Relaxed structures: InScO3

Films of InScO3 with (001) faces were cut to different thicknesses. Each has the bulk's composition, and bare surfaces. Indices refer to the conventional cell of the ordered crystal (C2/m). The in-plane lattice was held at the bulk's, and all atoms relaxed.

The (001) surface of InScO3 (C2/m), 6.6 Å film, relaxed in PBEsol (Quantum ESPRESSO):
10
Lattice="3.2053 0 0 -1.6027 5.9643 0 0 0 17.5965" pbc="T T F"
O 1.603 3.418 6.618
O 1.603 0.523 6.669
In 0 1.83 6.907
Sc 0 4.641 7.538
O 0 2.728 8.841
O 1.603 5.114 8.755
Sc 1.603 3.201 10.058
In 0 0.047 10.69
O 1.603 1.354 10.928
O 0 4.424 10.979

The (001) surface of InScO3 (C2/m), 13.1 Å film, relaxed in PBEsol (Quantum ESPRESSO):
20
Lattice="3.2053 0 0 -1.6027 5.9643 0 0 0 24.1551" pbc="T T F"
O 1.603 3.332 6.63
O 1.603 0.413 6.724
In 0 1.739 6.876
Sc 0 4.533 7.622
O 0 2.614 8.803
O 1.603 4.918 8.889
Sc 1.603 2.958 10.011
O 1.603 1.127 10.76
In 1.603 5.804 10.865
O 0 4.066 11.121
O 1.603 5.653 13.034
In 0 3.915 13.29
O 1.603 2.628 13.395
Sc 1.603 0.797 14.144
O 0 4.801 15.266
O 0 1.141 15.353
Sc 1.603 5.186 16.534
In 0 2.016 17.279
O 1.603 3.341 17.431
O 1.603 0.422 17.525

The (001) surface of InScO3 (C2/m), 19.7 Å film, relaxed in PBEsol (Quantum ESPRESSO):
30
Lattice="3.2053 0 0 -1.6027 5.9643 0 0 0 30.7136" pbc="T T F"
O 1.603 3.32 6.632
O 1.603 0.397 6.729
In 0 1.725 6.868
Sc 0 4.519 7.635
O 0 2.59 8.797
O 1.603 4.89 8.908
Sc 1.603 2.921 10.001
O 1.603 1.09 10.75
In 1.603 5.772 10.899
O 0 4.013 11.13
O 1.603 5.596 13.06
In 0 3.812 13.272
O 1.603 2.521 13.446
Sc 1.603 0.697 14.23
O 0 4.677 15.226
O 0 0.955 15.487
Sc 1.603 4.934 16.484
O 1.603 3.111 17.268
In 0 1.82 17.442
O 1.603 0.036 17.654
O 0 1.619 19.584
In 0 5.824 19.815
O 1.603 4.541 19.964
Sc 1.603 2.711 20.713
O 1.603 0.742 21.805
O 0 3.042 21.917
Sc 0 1.113 23.079
In 0 3.907 23.845
O 1.603 5.235 23.984
O 1.603 2.312 24.081
